Crystal record: CoRuNi2Si4 (Pm)

CoRuNi2Si4 was built from CoPtNi2Si4 (Pm; itself made from PtSi by substitution) by replacing Pt by Ru.

We optimised the atoms and lattice with plane-wave PBE in VASP, keeping the symmetry. For comparison we relaxed it with the machine-learned potential MACE-MPA-0.

Computing times, on virtual CPUs of a shared server
Method | k-points | One run
PBE (VASP) | 7×11×6 | 4.1 min on 4 CPUs
TPSS (VASP) | 7×11×6 | 43 min on 8 CPUs
MACE-MPA-0 | n/a | under 1 s on 1 CPU
One run is the wall time to compute the 8-atom cell from scratch, at fixed geometry with those k-points, plus any analysis of its bands, orbitals and charges, which differs between methods.

The density of states is a broadened average over interpolated bands, and can be 20% or more from the value at the Fermi level itself. The spins were started parallel, and another order may lie lower.

Property | Method and value
Formation energy (eV/atom) | PBE gives −0.533, MACE-MPA-0 gives −0.524
Spin moment per atom (μB) | PBE gives 0.03
Volume per atom (Å³) | PBE gives 12.50, MACE-MPA-0 gives 12.53
Bulk modulus (GPa) | MACE-MPA-0 gives 169
Density of states at E_F (states/eV per atom) | PBE gives 0.40

It has no band gap in PBE, and the states at the Fermi level are mainly Co d and Ni d.

At 0 K, MACE-MPA-0 finds no imaginary vibration in a supercell of 32 atoms.

The crystal is monoclinic (Pm). Its primitive cell in extended XYZ format, in Å:
8
Lattice="5.4222 0 0.0042 0 3.0318 0 -0.011 0 6.0844" pbc="T T T"
Si 3.686 0 0.415
Si 1.695 1.516 5.787
Si 1.03 0 2.596
Si 4.424 1.516 3.394
Co 2.693 1.516 1.828
Ni 0.011 0 4.92
Ni 5.381 1.516 1.196
Ru 2.724 0 4.219